Computed properties of AsFeNi2O6 (R3)

This crystal was built from SbFeNi2O6 (R3; itself made from Mn2SbFeO6 by substitution) by replacing Sb by As.

Quantum ESPRESSO relaxed the cell in PBE, with GBRV 1.5 ultrasoft PBE pseudopotentials, cutoffs of 45 Ry for the orbitals and 360 Ry for the density, and Gaussian smearing of 0.1 eV. That geometry also served for r2SCAN (VASP). A copy was also relaxed with the machine-learned potential MACE-MPA-0.

Computing times, on virtual CPUs of a shared server
Method | k-points | One run
PBE (Quantum ESPRESSO) | 8×8×8 | 3.5 min on 16 CPUs
r2SCAN (VASP) | 8×8×8 | not given
MACE-MPA-0 | n/a | under 1 s on 1 CPU
One run is the wall time to compute the 10-atom cell from scratch, at fixed geometry with those k-points, plus any analysis of its bands, orbitals and charges, which differs between methods.

Bulk AsFeNi2O6 was computed with parallel spins. At its relaxed geometry under PBE, one antiparallel start ends about 135 meV per magnetic atom higher, and no other order was tried.

Trigonal, R3 (No. 146, hexagonal axes), with a = 4.964 Å, c = 13.760 Å
O 9b (0.2981, 0.3166, 0.2564), 9b (0.3702, 0.0169, 0.0778)
Fe 3a (0, 0, 0.3422)
Ni 3a (0, 0, 0.1424), 3a (0, 0, 0.8563)
As 3a (0, 0, 0.6567)

Fe has 6 O at 1.91 to 1.93 Å; Ni has 6 O at 2.01 to 2.19 Å; As has 6 O at 1.90 to 1.94 Å.

Property | Method and value
Band gap (eV) | PBE gives 0.00, r2SCAN gives 0.56
Formation energy (eV/atom) | PBE gives −0.937
Spin moment per atom (μB) | PBE gives 0.50, r2SCAN gives 0.50
Volume per atom (Å³) | PBE gives 9.79, MACE-MPA-0 gives 10.02
Bulk modulus (GPa) | MACE-MPA-0 gives 211

It has no band gap in PBE. Local-orbital LDA in the program CP2K has no result, as it didn't converge within the allowed steps.

At 0 K, MACE-MPA-0 finds no imaginary vibration in a supercell of 80 atoms.